Relaxed structures: CoAl

A uniaxial stress strained CoAl along [001]. Positive strain is tensile. Indices refer to the conventional cell of the ordered crystal (Pm). On the cubic axes of the simpler crystal in which Al and Co aren't told apart, [001] is of the type <110>. The atoms and the rest of the lattice relaxed, so that the only stress is the imposed one.

CoAl (Pmm2), spin-polarized, relaxed in PBE (VASP):
{"group": "Pmm2", "cell": {"a": 3.07, "b": 4.04, "c": 7.899}, "sites": [["Al", "1a", 0, 0, 0.9895], ["Al", "1c", 0.5, 0, 0.2729], ["Al", "1d", 0.5, 0.5, 0.5045], ["Al", "1d", 0.5, 0.5, 0.9865], ["Co", "1a", 0, 0, 0.5108], ["Co", "1b", 0, 0.5, 0.2331], ["Co", "1b", 0, 0.5, 0.7449], ["Co", "1c", 0.5, 0, 0.7579]]}

CoAl (Pmm2), -0.75% uniaxial strain along [001], spin-polarized, relaxed in PBE (VASP):
{"group": "Pm", "cell": {"a": 4.028, "b": 3.093, "c": 7.847, "beta": 90.01}, "sites": [["Al", "1a", 0.9999, 0, 0.9887], ["Al", "1b", 0.0001, 0.5, 0.2722], ["Al", "1b", 0.4999, 0.5, 0.987], ["Al", "1b", 0.5001, 0.5, 0.505], ["Co", "1a", 0.0001, 0, 0.5105], ["Co", "1a", 0.4999, 0, 0.7455], ["Co", "1a", 0.5002, 0, 0.2337], ["Co", "1b", 0, 0.5, 0.7573]]}

CoAl (Pmm2), -1.5% uniaxial strain along [001], spin-polarized, relaxed in PBE (VASP):
{"group": "Pm", "cell": {"a": 4.006, "b": 3.13, "c": 7.788, "beta": 90.03}, "sites": [["Al", "1a", 0.9997, 0, 0.9878], ["Al", "1b", 0, 0.5, 0.2715], ["Al", "1b", 0.4997, 0.5, 0.9876], ["Al", "1b", 0.5002, 0.5, 0.5059], ["Co", "1a", 0.0002, 0, 0.5103], ["Co", "1a", 0.5, 0, 0.234], ["Co", "1a", 0.5001, 0, 0.7462], ["Co", "1b", 0.0001, 0.5, 0.7567]]}

CoAl (Pmm2), -2.25% uniaxial strain along [001], spin-polarized, relaxed in PBE (VASP):
{"group": "Pm", "cell": {"a": 3.961, "b": 3.197, "c": 7.728, "beta": 90.02}, "sites": [["Al", "1a", 0, 0, 0.9863], ["Al", "1b", 0.4999, 0.5, 0.9874], ["Al", "1b", 0.5001, 0.5, 0.5079], ["Al", "1b", 0.9999, 0.5, 0.271], ["Co", "1a", 0.0001, 0, 0.5108], ["Co", "1a", 0.4999, 0, 0.2334], ["Co", "1a", 0.5001, 0, 0.7471], ["Co", "1b", 0, 0.5, 0.7561]]}

CoAl (Pmm2), -2.25% uniaxial strain along [001], other dimensions held, spin-polarized, relaxed in PBE (VASP):
{"group": "Pm", "cell": {"a": 4.044, "b": 3.064, "c": 7.728, "beta": 90.03}, "sites": [["Al", "1a", 0, 0, 0.9883], ["Al", "1b", 0.4999, 0.5, 0.9878], ["Al", "1b", 0.5001, 0.5, 0.5044], ["Al", "1b", 0, 0.5, 0.2712], ["Co", "1a", 0.0001, 0, 0.5103], ["Co", "1a", 0.4999, 0, 0.7458], ["Co", "1a", 0.5, 0, 0.2356], ["Co", "1b", 0, 0.5, 0.7565]]}
